Computed properties of In5GaAsP2Sb3 (Pm)

This crystal was derived from In5GaAs3Sb3 (Pm; itself made from InAs by substitution) by replacing 66.7% of the As by P in an ordered pattern.

How was it computed?
The geometry is from PBEsol (VASP, 450 eV cutoff) under symmetry constraints. Values from the machine-learned potential PET-MAD-S 1.6 follow a separate relaxation.

Computing times, on virtual CPUs of a shared server
Method | k-points | One run
PBEsol (VASP) | 3×6×2 | 5.1 min on 1 CPU
HSE06 (VASP) | 2×3×1 | 6.3 min on 2 CPUs
PET-MAD-S 1.6 | n/a | under 1 s on 1 CPU
One run is the wall time to compute the 12-atom cell from scratch, at fixed geometry with those k-points, plus any analysis of its bands, orbitals and charges, which differs between methods.

The formation energy's elemental references include orthorhombic P.

Where are the atoms?
data_In5GaAsP2Sb3
_symmetry_space_group_name_H-M 'Pm'
_symmetry_Int_Tables_number 6
_cell_length_a 7.574
_cell_length_b 4.342
_cell_length_c 10.698
_cell_angle_alpha 90
_cell_angle_beta 90.08
_cell_angle_gamma 90
loop_
_atom_site_label
_atom_site_fract_x
_atom_site_fract_y
_atom_site_fract_z
Ga1 0.8191 0.5 0.5913
P1 0.9971 0 0.0035
P2 0.6826 0 0.6581
As1 0.3301 0 0.3339
In1 0.6889 0 0.9001
In2 0.3538 0 0.5825
In3 0.005 0 0.2442
In4 0.1481 0.5 0.927
In5 0.49 0.5 0.2527
Sb1 0.5032 0.5 0.9934
Sb2 0.1526 0.5 0.667
Sb3 0.8295 0.5 0.3462

Ga has 2 P at 2.51 and 2 Sb at 2.62 to 2.65 Å.

What does the calculation predict?
Property | Method and value
Formation energy (eV/atom) | PBEsol gives −0.096, PET-MAD-S 1.6 gives −0.252
Volume per atom (Å³) | PBEsol gives 29.32, PET-MAD-S 1.6 gives 29.58
Bulk modulus (GPa) | PET-MAD-S 1.6 gives 52

It has no band gap in PBEsol.

What is known of its stability?
At 0 K, PET-MAD-S 1.6 finds no imaginary vibration in a supercell of 24 atoms. Its PBEsol energy of mixing from In5GaAs3Sb3 and In5GaP3Sb3 in the Pm structure is +4 meV/atom.